Monoclinic Sr3Au2SnPb3 from first principles

This crystal was built from Sr3Au2Sn4 (C2/m) by replacing 75% of the Sn by Pb in an ordered pattern.

Method
PBEsol: plane-wave DFT, gave the structure
MACE-MPA-0: machine-learned potential, relaxed for itself
r2SCAN: meta-GGA DFT, relaxed for itself

Computing times, on virtual CPUs of a shared AMD EPYC server
Method | k-points | One run
PBEsol | 8×8×4 | 2.2 min on 1 CPU
r2SCAN | 8×8×4 | 1.8 min on 1 CPU
MACE-MPA-0 | n/a | under 1 s on 1 CPU
One run is the wall time to compute the 9-atom cell from scratch, at fixed geometry with those k-points, plus any analysis of its bands, orbitals and charges, which differs between methods.

The density of states is a broadened average over interpolated bands, and can be 20% or more from the value at the Fermi level itself. A review of the runs doubts the shear modulus, bulk modulus, formation energy and volume per atom from MACE-MPA-0, as this method may have relaxed the cell to another structure than the given one.

Properties
Property | Method and value
Formation energy (eV/atom) | PBEsol gives −0.547, MACE-MPA-0 gives −0.533, r2SCAN gives −0.629
Volume per atom (Å³) | PBEsol gives 29.25, MACE-MPA-0 gives 31.42, r2SCAN gives 30.32
Bulk modulus (GPa) | PBEsol gives 42, MACE-MPA-0 gives 31, r2SCAN gives 41
Density of states within 0.4 eV of E_F (states/eV per atom) | PBEsol gives 0.41, r2SCAN gives 0.37
Shear modulus (GPa) | PBEsol gives 19, MACE-MPA-0 gives 12, r2SCAN gives 18
Debye temperature from elasticity (K) | PBEsol gives 157, MACE-MPA-0 gives 130, r2SCAN gives 156

It has no band gap in PBEsol.

Stability
At 0 K, PBEsol finds no imaginary vibration at the zone centre. Its PBEsol energy of mixing from Sr3Au2Sn4 and Sr3Au2Pb4 in the C2/m structure is +7 meV/atom.

Structure
The crystal is monoclinic, Cm (No. 8), with a = 11.649 Å, b = 4.948 Å, c = 9.510 Å, β = 106.2°. Its sites are Sr 2a (0.9925, 0, 0.987), 2a (0.6374, 0, 0.687), 2a (0.3666, 0, 0.311); Pb 2a (0.9008, 0, 0.577), 2a (0.1044, 0, 0.424), 2a (0.6926, 0, 0.052); Sn 2a (0.2958, 0, 0.945); Au 2a (0.6741, 0, 0.340), 2a (0.3358, 0, 0.676).